Crystal record: LaAuAgGe2 (I-4m2)

The starting structure is a calculated one from the Open Quantum Materials Database.

Method
Our DFT code relaxed the cell in r2SCAN, with our DFT code's soft PAW datasets, plane waves to 500 eV, Gaussian smearing of 0.1 eV. A copy was also relaxed with PBEsol (our DFT code).

Computing times, on virtual CPUs of a shared AMD EPYC server
Method | k-points | One run
r2SCAN (our DFT code) | 10×10×10 | 86 s on 1 CPU
PBEsol (our DFT code) | 10×10×10 | 55 s on 1 CPU
r2SCAN+D3(BJ)-ATM (our DFT code) | 10×10×10 | 60 s on 1 CPU
r2SCAN-L (VASP) | 10×10×10 | not given
HSE06 (our DFT code) | 8×8×8 | 69 s on 6 CPUs
HSE12 (our DFT code) | 8×8×8 | 91 s on 6 CPUs
One run is the wall time to compute the 5-atom cell from scratch, at fixed geometry with those k-points, plus any analysis of its bands, orbitals and charges, which differs between methods.

The plasma energy is the unscreened one, from the bands' slopes on the Fermi surface, which was sampled on a fine grid of its own, and not on the k-mesh. It is not the plasmon's energy, which is shifted by transitions between bands. Among metals that have been measured, Drude fits to optical data mostly come within 10% of such values for simple and noble metals. They are up to about 40% lower for transition metals and their compounds, and lower still for strongly correlated ones. The mean over directions is a root mean square. Spin-orbit coupling can matter with Au: in tests on metals with 5d elements, it lowered the plasma energy by 5% typically and 17% at most. The resistivity is only the part that phonons cause in a perfect, ordered crystal, by the Boltzmann equation with harmonic phonons and no thermal expansion. In tests, half of 74 compounds measured 1.1 to 2 times r2SCAN's value, or 1.2 to 2.1 times PBEsol's, in part from their defects. A quarter measured more, carbides often several times as much, and a few about a third less than was computed. Spin-orbit coupling is left out, and can matter with Au: in tests with Ta, W, Re, Ir and Pt, leaving it out put the resistivity 4 to 36% low. The mean over directions is the inverse of the mean conductivity, and is near a polycrystal's value.

Structure
The crystal is tetragonal (I-4m2). Its primitive cell in JSON:
{"lattice_angstrom": [[0.0, -4.3976, 0.0], [-4.3976, 0.0, 0.0], [2.1988, -2.1988, -5.393]], "species": ["Ge", "Ge", "Ag", "La", "Au"], "fractional": [[0.386, 0.614, 0.2279], [0.614, 0.386, 0.7721], [0.25, 0.25, 0.5], [0.0, 0.0, 0.0], [0.75, 0.75, 0.5]]}

Properties
Method | Formation energy (eV/atom) | Volume per atom (Å³) | Resistivity from phonons at 300 K (mean over directions), in μΩ cm | Drude plasma energy (mean over directions), in eV
r2SCAN | −0.592 | 20.86 | 21.5 | 4.43
PBEsol | −0.600 | 20.23 | 19.2 | 4.49

It has no band gap in r2SCAN. It has none in HSE06 or HSE12 either.

Stability
At 0 K, r2SCAN finds no imaginary vibration in a supercell of 135 atoms.